Relaxed structures: AlN

Films of AlN with (10-10) faces were cut to different thicknesses. Each has the bulk's composition, and bare surfaces. The in-plane lattice was held at the bulk's, and all atoms relaxed.

The (10-10) surface of AlN (P63mc), 8.1 Å film, relaxed in PBEsol (GPAW):
12
Lattice="3.1208 0 0 0 4.9958 0 0 0 19.2943" pbc="T T F"
N 1.56 3.119 6.532
Al 1.56 4.879 6.761
Al 0 2.538 7.304
N 0 0.634 7.393
N 0 3.106 9.196
Al 0 0.011 9.254
Al 1.56 2.509 10.041
N 1.56 0.608 10.098
N 1.56 3.132 11.902
Al 1.56 0.04 11.99
Al 0 2.382 12.533
N 0 0.622 12.763

The (10-10) surface of AlN (P63mc), 10.8 Å film, relaxed in PBEsol (GPAW):
16
Lattice="3.1208 0 0 0 4.9958 0 0 0 21.9918" pbc="T T F"
N 1.56 3.117 6.527
Al 1.56 4.877 6.749
Al 0 2.54 7.31
N 0 0.632 7.389
Al 0 0 9.236
N 0 3.098 9.194
N 1.56 0.605 10.097
Al 1.56 2.517 10.073
Al 1.56 0.019 11.919
N 1.56 3.103 11.895
N 0 0.601 12.797
Al 0 2.497 12.756
N 0 3.13 14.603
Al 0 0.042 14.682
Al 1.56 2.379 15.243
N 1.56 0.619 15.464

The (10-10) surface of AlN (P63mc), 13.5 Å film, relaxed in PBEsol (GPAW):
20
Lattice="3.1208 0 0 0 4.9958 0 0 0 24.6894" pbc="T T F"
N 1.56 3.115 6.524
Al 1.56 4.876 6.744
Al 0 2.539 7.308
N 0 0.631 7.384
N 0 3.096 9.191
Al 0 4.993 9.23
N 1.56 0.604 10.094
Al 1.56 2.518 10.076
Al 1.56 0.009 11.904
N 1.56 3.098 11.893
N 0 0.6 12.796
Al 0 2.507 12.786
Al 0 0.02 14.613
N 0 3.102 14.595
N 1.56 0.599 15.499
Al 1.56 2.495 15.46
N 1.56 3.128 17.305
Al 1.56 0.041 17.382
Al 0 2.378 17.945
N 0 0.617 18.166

The (10-10) surface of AlN (P63mc), 16.2 Å film, relaxed in PBEsol (GPAW):
24
Lattice="3.1208 0 0 0 4.9958 0 0 0 27.3869" pbc="T T F"
N 1.56 3.114 6.52
Al 1.56 4.875 6.74
Al 0 2.538 7.305
N 0 0.63 7.381
N 0 3.096 9.188
Al 0 4.992 9.226
N 1.56 0.603 10.09
Al 1.56 2.517 10.074
Al 1.56 0.007 11.898
N 1.56 3.096 11.89
N 0 0.599 12.793
Al 0 2.508 12.788
Al 0 0.01 14.599
N 0 3.097 14.594
N 1.56 0.599 15.497
Al 1.56 2.504 15.489
Al 1.56 0.019 17.313
N 1.56 3.101 17.297
N 0 0.598 18.199
Al 0 2.494 18.161
N 0 3.128 20.006
Al 0 0.041 20.082
Al 1.56 2.377 20.647
N 1.56 0.617 20.867
